Trigonal MgBe3O4 from first principles

The starting structure is that of CdZn3O4 (P3m1), with Zn replaced by Be and Cd replaced by Mg.

How was it computed?
We optimised the atoms and lattice with plane-wave PBE in our DFT code, keeping the symmetry. We then ran the hybrid HSE06@PBE (GPAW) and LDA (VASP) on the result. For comparison we relaxed it with the machine-learned potential SevenNet-l3i5.

What does the calculation predict?
Property | Method and value
Band gap (eV) | PBE gives 4.68, HSE06@PBE gives 6.44, LDA gives 4.58
Formation energy (eV/atom) | PBE gives −2.552, SevenNet-l3i5 gives −2.573
Volume per atom (Å³) | PBE gives 8.27, SevenNet-l3i5 gives 8.22
Bulk modulus (GPa) | PBE gives 170, SevenNet-l3i5 gives 171
Harmonic-mean electron mass (m_e) | PBE gives 0.659, LDA gives 0.679
Harmonic-mean hole mass (m_e) | LDA gives 1.68

In PBE the gap is direct; the valence edge is mainly O p. r2SCAN+D4 in our DFT code has no result, as its dispersion term jumps near this geometry.

What is known of its stability?
At 0 K, PBE finds no imaginary vibration at the zone centre.

Where are the atoms?
data_MgBe3O4
_symmetry_space_group_name_H-M 'P3m1'
_symmetry_Int_Tables_number 156
_cell_length_a 2.864
_cell_length_b 2.864
_cell_length_c 9.314
_cell_angle_alpha 90
_cell_angle_beta 90
_cell_angle_gamma 120
loop_
_atom_site_label
_atom_site_fract_x
_atom_site_fract_y
_atom_site_fract_z
Be1 0 0 0.2542
Be2 0.3333 0.6667 0.0223
Be3 0.3333 0.6667 0.4862
O1 0 0 0.963
O2 0 0 0.4287
O3 0.3333 0.6667 0.6593
O4 0.3333 0.6667 0.1966
Mg1 0 0 0.7496

Mg has 4 O at 1.86 to 1.99 Å; Be has 4 O at 1.61 to 1.74 Å.

Computing times, on virtual CPUs of a shared Intel Xeon (Granite Rapids) server
Method | k-points | One run
PBE (our DFT code) | 10×10×3 | 13 s on 1 CPU
LDA (VASP) | 10×10×3 | not given
HSE06@PBE (GPAW) | 6×6×2 | not given
SevenNet-l3i5 | n/a | under 1 s on 1 CPU
One run is the wall time to compute the 8-atom cell from scratch, at fixed geometry with those k-points, plus any analysis of its bands, orbitals and charges, which differs between methods.